Cubic LiRhPtBi from first principles

LiRhPtBi was modelled from LiRhPdBi (F-43m; itself made from LiPd2Sn by substitution) by replacing Pd by Pt.

GPAW relaxed the cell in PBEsol, with GPAW's PBE PAW data sets, plane waves to 550 eV, Gaussian smearing of 0.1 eV. A copy was also relaxed with the machine-learned potential PET-OMAD-S and PBE (VASP).

Computing times, on virtual CPUs of a shared server
Method | k-points | One run
PBEsol (GPAW) | 10×10×10 | 59 s on 2 CPUs
PBE (VASP) | 10×10×10 | not given
r2SCAN+rVV10 (VASP) | 10×10×10 | not given
PET-OMAD-S | n/a | under 1 s on 1 CPU
One run is the wall time to compute the 4-atom cell from scratch, at fixed geometry with those k-points, plus any analysis of its bands, orbitals and charges, which differs between methods.

A machine-learned potential finds that this structure, once disturbed, distorts and gains at least 66 meV per atom. The density of states is a broadened average over interpolated bands, and can be 20% or more from the value at the Fermi level itself. The Fermi velocity is from interpolated bands, which at times puts it 10 to 20% too low.

data_LiRhPtBi
_symmetry_space_group_name_H-M 'F-43m'
_symmetry_Int_Tables_number 216
_cell_length_a 6.395
_cell_length_b 6.395
_cell_length_c 6.395
_cell_angle_alpha 90
_cell_angle_beta 90
_cell_angle_gamma 90
loop_
_atom_site_label
_atom_site_fract_x
_atom_site_fract_y
_atom_site_fract_z
Li1 0 0 0.5
Rh1 0.25 0.25 0.75
Pt1 0.25 0.25 0.25
Bi1 0 0 0

Method | Formation energy (eV/atom) | Volume per atom (Å³) | Density of states at E_F (states/eV per atom) | Mean Fermi velocity (10⁵ m/s)
PBEsol | −0.223 | 16.35 | 0.90 | 2.9
PET-OMAD-S | −0.231 | 16.09 | n/a | n/a
PBE | −0.228 | 17.02 | 0.90 | 2.7

It has no band gap in PBEsol, and the states at the Fermi level are mainly Rh d and Pt d.

At 0 K, PET-OMAD-S finds it unstable against strain.